Computed properties of Li2HSbS4 (P1)

This crystal was derived from Cu2HPS4 (P1) by replacing Cu by Li, then replacing P by Sb.

How was it computed?
HSE06: hybrid DFT (VASP), gave the structure
r2SCAN: meta-GGA DFT (VASP), relaxed for itself
MACE-MPA-0: machine-learned potential, relaxed for itself

Computing times, on virtual CPUs of a shared Intel Xeon server
Method | k-points | One run
HSE06 (VASP) | 3×3×3 | not given
r2SCAN (VASP) | 6×6×5 | not given
r2SCAN+D3(BJ) (GPAW) | 6×6×5 | 4.5 min on 4 CPUs
B3LYP (VASP) | 3×3×3 | not given
MACE-MPA-0 | n/a | under 1 s on 1 CPU
One run is the wall time to compute the 8-atom cell from scratch, at fixed geometry with those k-points, plus any analysis of its bands, orbitals and charges, which differs between methods. Semilocal runs correct the energies, forces and stresses of HSE06 (VASP) for a coarse k-mesh, and a single run's time leaves them out.

Spin-orbit coupling is left out of the properties listed below, though the crystal holds Sb. The formation energy's elemental references include the S8 molecule. The HSE06 k-mesh is coarse, which can put its gap about 0.05 eV off.

What does the calculation predict?
Property | Method and value
Band gap (eV) | HSE06 gives 3.15, r2SCAN gives 2.32
Formation energy (eV/atom) | HSE06 gives −0.622, r2SCAN gives −0.685, MACE-MPA-0 gives −0.579
Volume per atom (Å³) | HSE06 gives 21.69, r2SCAN gives 21.30, MACE-MPA-0 gives 22.27
Bulk modulus (GPa) | MACE-MPA-0 gives 17

What is known of its stability?
At 0 K, MACE-MPA-0 finds no imaginary vibration in a supercell of 64 atoms.

Where are the atoms?
{"space_group": "P1 (No. 1)", "abc_angstrom": [5.542, 5.588, 6.749], "angles": [113.03, 112.46, 92.07], "sites": [["H", "1a", 0.5347, 0.4723, 0.8184], ["Sb", "1a", 0.7409, 0.2063, 0.4667], ["S", "1a", 0.1051, 0.1353, 0.7368], ["S", "1a", 0.3759, 0.8534, 0.2332], ["S", "1a", 0.6248, 0.5979, 0.717], ["S", "1a", 0.8449, 0.3554, 0.2293], ["Li", "1a", 0.016, 0.0086, 0.0121], ["Li", "1a", 0.2148, 0.7422, 0.4832]]}